Relaxed structures: YTaO4

In YTaO4, one Ta atom in 4 was replaced by Na or V. All runs used one cell of 24 atoms, in which the atoms and the lattice relaxed.

YTaO4 (C2/c), relaxed in MS-B86bl (VASP):
{"group": "C2/c", "cell": {"a": 7.047, "b": 11.097, "c": 5.092, "beta": 130.8}, "sites": [["O", "8f", 0.1572, 0.2916, 0.1596], ["O", "8f", 0.2449, 0.4677, 0.7088], ["Ta", "4e", 0, 0.3974, 0.25], ["Y", "4e", 0, 0.1308, 0.75]]}

V substituting for Ta in YTaO4 (C2/c), 1 in 4, relaxed in HSE06 (VASP):
24
Lattice="0.1964 -5.4976 3.7804 0.1964 5.4976 3.7804 -7.0061 0 0.0116" pbc="T T T"
O -2.313 -0.419 0.808
V -4.33 1.222 0.952
O -6.347 -0.419 1.097
O -4.576 -2.263 2.469
O -4.168 0.406 2.532
O -1.064 3.181 2.463
Y -2.488 -1.419 2.816
Ta -6.009 -1.134 2.818
Y -5.975 4.079 2.869
O -0.83 0.336 3.016
O -0.393 -2.317 3.21
O -3.887 3.234 3.216
O -2.812 -3.267 4.449
O -6.222 2.302 4.382
O -5.732 -0.335 4.569
Y -0.63 -4.113 4.727
Ta -0.63 1.158 4.727
Y -4.133 1.459 4.733
O -2.535 -0.335 4.896
O -5.454 -3.267 5.017
O -2.045 2.302 5.083
O -0.43 0.336 6.437
Ta -2.258 -1.134 6.647
O -4.098 0.406 6.934

V substituting for Ta in YTaO4 (C2/c), 1 in 4, relaxed in PBEsol (VASP):
24
Lattice="0.1992 -5.4609 3.7882 0.1992 5.4609 3.7882 -6.9485 0 0.0035" pbc="T T T"
O -2.334 -0.391 0.829
V -4.293 1.178 0.949
O -6.252 -0.391 1.069
O -4.531 -2.271 2.473
O -1.051 3.151 2.467
O -4.151 0.387 2.574
Y -2.465 -1.416 2.826
Ta -5.947 -1.107 2.813
Y -5.922 4.045 2.861
O -0.804 0.329 2.998
O -0.387 -2.31 3.216
O -3.856 3.19 3.214
O -6.165 2.306 4.385
O -2.783 -3.236 4.451
O -5.701 -0.327 4.593
Y -0.62 -4.072 4.736
Ta -0.62 1.133 4.736
Y -4.094 1.448 4.738
O -2.487 -0.327 4.882
O -5.405 -3.236 5.024
O -2.023 2.306 5.09
O -0.435 0.329 6.473
Ta -2.24 -1.107 6.662
O -4.036 0.387 6.901

V substituting for Ta in YTaO4 (C2/c), 1 in 4, relaxed in r2SCAN (VASP):
24
Lattice="0.1912 -5.5037 3.7803 0.1912 5.5037 3.7803 -7.0426 0 0.0232" pbc="T T T"
O -2.329 -0.413 0.807
V -4.354 1.232 0.96
O -6.378 -0.413 1.112
O -4.6 -2.275 2.479
O -4.18 0.407 2.542
O -1.067 3.171 2.474
Y -2.51 -1.418 2.828
Ta -6.045 -1.154 2.829
Y -6.006 4.086 2.872
O -0.85 0.335 3.025
O -0.407 -2.332 3.203
O -3.916 3.228 3.22
O -2.824 -3.253 4.449
O -6.255 2.315 4.399
O -5.756 -0.34 4.573
Y -0.641 -4.117 4.728
Ta -0.641 1.178 4.728
Y -4.163 1.452 4.74
O -2.569 -0.34 4.907
O -5.501 -3.253 5.031
O -2.07 2.315 5.081
O -0.433 0.335 6.431
Ta -2.28 -1.154 6.65
O -4.145 0.407 6.938

V substituting for Ta in YTaO4 (C2/c), 1 in 4, relaxed in MS-B86bl (VASP):
24
Lattice="0.1701 -5.5752 3.7682 0.1701 5.5752 3.7682 -7.1594 0 0.0682" pbc="T T T"
O -2.326 -0.44 0.776
V -4.432 1.302 0.985
Y -0.852 1.384 0.951
O -6.538 -0.44 1.194
O -4.688 -2.288 2.493
O -4.192 0.443 2.526
O -1.09 3.206 2.472
Y -2.574 -1.42 2.829
Ta -6.171 -1.228 2.874
Y -6.12 4.155 2.908
O -0.941 0.346 3.06
O -0.445 -2.369 3.197
O -4.006 3.287 3.245
O -2.884 -3.283 4.439
O -6.379 2.334 4.425
O -5.824 -0.362 4.56
Ta -0.682 1.239 4.719
Y -4.262 1.458 4.753
O -2.7 -0.362 4.945
O -5.64 -3.283 5.067
O -2.145 2.334 5.08
O -0.424 0.346 6.378
Ta -2.353 -1.228 6.632
O -4.332 0.443 6.98
